Relaxed structures: CaAgMgSi2

In CaAgMgSi2, every Ag atom was replaced by Cu, Cd or Au. Each began in the structure of CaAgMgSi2, and the atoms and the lattice relaxed within its symmetry.

CaAgMgSi2 (I-4m2), relaxed in MS-PBEl (VASP):
{"group": "I-4m2", "cell": {"a": 4.267, "c": 11.056}, "sites": [["Ag", "2c", 0, 0.5, 0.25], ["Ca", "2a", 0, 0, 0], ["Mg", "2d", 0, 0.5, 0.75], ["Si", "4e", 0, 0, 0.3948]]}

CaAgMgSi2 (I-4m2), relaxed in TPSS (VASP):
{"group": "I-4m2", "cell": {"a": 4.235, "c": 11.111}, "sites": [["Ag", "2c", 0, 0.5, 0.25], ["Ca", "2a", 0, 0, 0], ["Mg", "2d", 0, 0.5, 0.75], ["Si", "4e", 0, 0, 0.3958]]}

CaAgMgSi2 (I-4m2), relaxed in LDA (SIESTA):
{"group": "I-4m2", "cell": {"a": 4.158, "c": 10.91}, "sites": [["Ag", "2c", 0, 0.5, 0.25], ["Ca", "2a", 0, 0, 0], ["Mg", "2d", 0, 0.5, 0.75], ["Si", "4e", 0, 0, 0.3951]]}

CaCuMgSi2 (I-4m2), relaxed in PBEsol (our DFT code):
{"group": "I-4m2", "cell": {"a": 4.097, "c": 10.715}, "sites": [["Ca", "2a", 0, 0, 0], ["Cu", "2c", 0, 0.5, 0.25], ["Mg", "2d", 0, 0.5, 0.75], ["Si", "4e", 0, 0, 0.3915]]}

CaCuMgSi2 (I-4m2), relaxed in MS-PBEl (VASP):
{"group": "I-4m2", "cell": {"a": 4.173, "c": 10.789}, "sites": [["Ca", "2a", 0, 0, 0], ["Cu", "2c", 0, 0.5, 0.25], ["Mg", "2d", 0, 0.5, 0.75], ["Si", "4e", 0, 0, 0.3913]]}

CaCuMgSi2 (I-4m2), relaxed in TPSS (VASP):
{"group": "I-4m2", "cell": {"a": 4.138, "c": 10.807}, "sites": [["Ca", "2a", 0, 0, 0], ["Cu", "2c", 0, 0.5, 0.25], ["Mg", "2d", 0, 0.5, 0.75], ["Si", "4e", 0, 0, 0.3921]]}

CaCuMgSi2 (I-4m2), relaxed in HSE06 (our DFT code):
{"group": "I-4m2", "cell": {"a": 4.156, "c": 10.788}, "sites": [["Ca", "2a", 0, 0, 0], ["Cu", "2c", 0, 0.5, 0.25], ["Mg", "2d", 0, 0.5, 0.75], ["Si", "4e", 0, 0, 0.3924]]}

CaCdMgSi2 (I-4m2), relaxed in PBEsol (our DFT code):
{"group": "I-4m2", "cell": {"a": 4.32, "c": 11.125}, "sites": [["Ca", "2a", 0, 0, 0], ["Cd", "2c", 0, 0.5, 0.25], ["Mg", "2d", 0, 0.5, 0.75], ["Si", "4e", 0, 0, 0.3946]]}

CaCdMgSi2 (I-4m2), relaxed in MS-PBEl (VASP):
{"group": "I-4m2", "cell": {"a": 4.414, "c": 11.11}, "sites": [["Ca", "2a", 0, 0, 0], ["Cd", "2c", 0, 0.5, 0.25], ["Mg", "2d", 0, 0.5, 0.75], ["Si", "4e", 0, 0, 0.3934]]}

CaCdMgSi2 (I-4m2), relaxed in TPSS (VASP):
{"group": "I-4m2", "cell": {"a": 4.365, "c": 11.228}, "sites": [["Ca", "2a", 0, 0, 0], ["Cd", "2c", 0, 0.5, 0.25], ["Mg", "2d", 0, 0.5, 0.75], ["Si", "4e", 0, 0, 0.3949]]}

CaCdMgSi2 (I-4m2), relaxed in HSE06 (our DFT code):
{"group": "I-4m2", "cell": {"a": 4.394, "c": 11.078}, "sites": [["Ca", "2a", 0, 0, 0], ["Cd", "2c", 0, 0.5, 0.25], ["Mg", "2d", 0, 0.5, 0.75], ["Si", "4e", 0, 0, 0.3936]]}

CaAuMgSi2 (I-4m2), relaxed in rev-vdW-DF2 (VASP):
{"group": "I-4m2", "cell": {"a": 4.196, "c": 10.958}, "sites": [["Au", "2c", 0, 0.5, 0.25], ["Ca", "2a", 0, 0, 0], ["Mg", "2d", 0, 0.5, 0.75], ["Si", "4e", 0, 0, 0.3946]]}

CaAuMgSi2 (I-4m2), relaxed in MS-PBEl (VASP):
{"group": "I-4m2", "cell": {"a": 4.236, "c": 10.889}, "sites": [["Au", "2c", 0, 0.5, 0.25], ["Ca", "2a", 0, 0, 0], ["Mg", "2d", 0, 0.5, 0.75], ["Si", "4e", 0, 0, 0.3932]]}

CaAuMgSi2 (I-4m2), relaxed in TPSS (VASP):
{"group": "I-4m2", "cell": {"a": 4.21, "c": 10.974}, "sites": [["Au", "2c", 0, 0.5, 0.25], ["Ca", "2a", 0, 0, 0], ["Mg", "2d", 0, 0.5, 0.75], ["Si", "4e", 0, 0, 0.3948]]}

CaAuMgSi2 (I-4m2), relaxed in HSE06 (our DFT code):
{"group": "I-4m2", "cell": {"a": 4.219, "c": 10.878}, "sites": [["Au", "2c", 0, 0.5, 0.25], ["Ca", "2a", 0, 0, 0], ["Mg", "2d", 0, 0.5, 0.75], ["Si", "4e", 0, 0, 0.3942]]}

CaCuMgSi2 (I-4m2), held on the lattice of CaAgMgSi2, relaxed in r2SCAN (our DFT code):
{"group": "I-4m2", "cell": {"a": 4.234, "c": 11.055}, "sites": [["Ca", "2a", 0, 0, 0], ["Cu", "2c", 0, 0.5, 0.25], ["Mg", "2d", 0, 0.5, 0.75], ["Si", "4e", 0, 0, 0.3921]]}

CaCuMgSi2 (I-4m2), held on the lattice of CaAgMgSi2, relaxed in PBEsol (our DFT code):
{"group": "I-4m2", "cell": {"a": 4.194, "c": 10.999}, "sites": [["Ca", "2a", 0, 0, 0], ["Cu", "2c", 0, 0.5, 0.25], ["Mg", "2d", 0, 0.5, 0.75], ["Si", "4e", 0, 0, 0.392]]}

CaCuMgSi2 (I-4m2), held on the lattice of CaAgMgSi2, relaxed in MS-PBEl (VASP):
{"group": "I-4m2", "cell": {"a": 4.267, "c": 11.055}, "sites": [["Ca", "2a", 0, 0, 0], ["Cu", "2c", 0, 0.5, 0.25], ["Mg", "2d", 0, 0.5, 0.75], ["Si", "4e", 0, 0, 0.3918]]}

CaCuMgSi2 (I-4m2), held on the lattice of CaAgMgSi2, relaxed in TPSS (VASP):
{"group": "I-4m2", "cell": {"a": 4.235, "c": 11.111}, "sites": [["Ca", "2a", 0, 0, 0], ["Cu", "2c", 0, 0.5, 0.25], ["Mg", "2d", 0, 0.5, 0.75], ["Si", "4e", 0, 0, 0.3927]]}

CaCuMgSi2 (I-4m2), held on the lattice of CaAgMgSi2, relaxed in HSE06 (our DFT code):
{"group": "I-4m2", "cell": {"a": 4.251, "c": 11.044}, "sites": [["Ca", "2a", 0, 0, 0], ["Cu", "2c", 0, 0.5, 0.25], ["Mg", "2d", 0, 0.5, 0.75], ["Si", "4e", 0, 0, 0.3929]]}
